Relaxed structures: PtPd2Al

A uniaxial stress strained PtPd2Al along [100]. Positive strain is tensile. Indices refer to the conventional cell of the ordered crystal (Fmmm). On the tetragonal axes of the simpler crystal in which Pd and Pt aren't told apart, [100] is of the type <110>. The atoms and the rest of the lattice relaxed, so that the only stress is the imposed one.

PtPd2Al (Fmmm), relaxed in PBEsol (VASP):
{"group": "Fmmm", "cell": {"a": 7.567, "b": 7.645, "c": 7.953}, "sites": [["Al", "8i", 0, 0, 0.2489], ["Pd", "8f", 0.25, 0.25, 0.25], ["Pd", "8h", 0, 0.2036, 0], ["Pt", "8g", 0.2037, 0, 0.5]]}

PtPd2Al (Fmmm), -2% uniaxial strain along [100], relaxed in r2SCAN (VASP):
{"group": "Fmmm", "cell": {"a": 7.413, "b": 7.795, "c": 8.108}, "sites": [["Al", "8i", 0, 0, 0.2448], ["Pd", "8f", 0.25, 0.25, 0.25], ["Pd", "8h", 0, 0.1979, 0], ["Pt", "8g", 0.1946, 0, 0.5]]}

PtPd2Al (Fmmm), -2% uniaxial strain along [100], relaxed in PBEsol (VASP):
{"group": "Fmmm", "cell": {"a": 7.416, "b": 7.732, "c": 8.014}, "sites": [["Al", "8i", 0, 0, 0.2447], ["Pd", "8f", 0.25, 0.25, 0.25], ["Pd", "8h", 0, 0.2034, 0], ["Pt", "8g", 0.2, 0, 0.5]]}

PtPd2Al (Fmmm), -1% uniaxial strain along [100], relaxed in r2SCAN (VASP):
{"group": "Fmmm", "cell": {"a": 7.488, "b": 7.759, "c": 8.069}, "sites": [["Al", "8i", 0, 0, 0.2465], ["Pd", "8f", 0.25, 0.25, 0.25], ["Pd", "8h", 0, 0.198, 0], ["Pt", "8g", 0.1962, 0, 0.5]]}

PtPd2Al (Fmmm), -1% uniaxial strain along [100], relaxed in PBEsol (VASP):
{"group": "Fmmm", "cell": {"a": 7.491, "b": 7.686, "c": 7.986}, "sites": [["Al", "8i", 0, 0, 0.2468], ["Pd", "8f", 0.25, 0.25, 0.25], ["Pd", "8h", 0, 0.2032, 0], ["Pt", "8g", 0.2015, 0, 0.5]]}

PtPd2Al (Fmmm), +1% uniaxial strain along [100], relaxed in r2SCAN (VASP):
{"group": "Fmmm", "cell": {"a": 7.64, "b": 7.679, "c": 8.007}, "sites": [["Al", "8i", 0, 0, 0.2505], ["Pd", "8f", 0.25, 0.25, 0.25], ["Pd", "8h", 0, 0.1979, 0], ["Pt", "8g", 0.1992, 0, 0.5]]}

PtPd2Al (Fmmm), +1% uniaxial strain along [100], relaxed in PBEsol (VASP):
{"group": "Fmmm", "cell": {"a": 7.601, "b": 7.643, "c": 7.925}, "sites": [["Al", "8i", 0, 0, 0.2513], ["Pd", "8f", 0.25, 0.25, 0.25], ["Pd", "8g", 0.2039, 0, 0], ["Pt", "8h", 0, 0.2058, 0.5]]}

PtPd2Al (Fmmm), +2% uniaxial strain along [100], relaxed in r2SCAN (VASP):
{"group": "Fmmm", "cell": {"a": 7.637, "b": 7.715, "c": 7.978}, "sites": [["Al", "8i", 0, 0, 0.2526], ["Pd", "8f", 0.25, 0.25, 0.25], ["Pd", "8g", 0.1982, 0, 0], ["Pt", "8h", 0, 0.2012, 0.5]]}

PtPd2Al (Fmmm), +2% uniaxial strain along [100], relaxed in PBEsol (VASP):
{"group": "Fmmm", "cell": {"a": 7.553, "b": 7.718, "c": 7.906}, "sites": [["Al", "8i", 0, 0, 0.2538], ["Pd", "8f", 0.25, 0.25, 0.25], ["Pd", "8g", 0.2038, 0, 0], ["Pt", "8h", 0, 0.2076, 0.5]]}

PtPd2Al (Fmmm), +2% uniaxial strain along [100], other dimensions held, relaxed in r2SCAN (VASP):
{"group": "Fmmm", "cell": {"a": 7.715, "b": 7.72, "c": 8.036}, "sites": [["Al", "8i", 0, 0, 0.2516], ["Pd", "8f", 0.25, 0.25, 0.25], ["Pd", "8h", 0, 0.197, 0], ["Pt", "8g", 0.1991, 0, 0.5]]}

PtPd2Al (Fmmm), +2% uniaxial strain along [100], other dimensions held, relaxed in PBEsol (VASP):
{"group": "Fmmm", "cell": {"a": 7.645, "b": 7.718, "c": 7.953}, "sites": [["Al", "8i", 0, 0, 0.2524], ["Pd", "8f", 0.25, 0.25, 0.25], ["Pd", "8g", 0.2032, 0, 0], ["Pt", "8h", 0, 0.2059, 0.5]]}
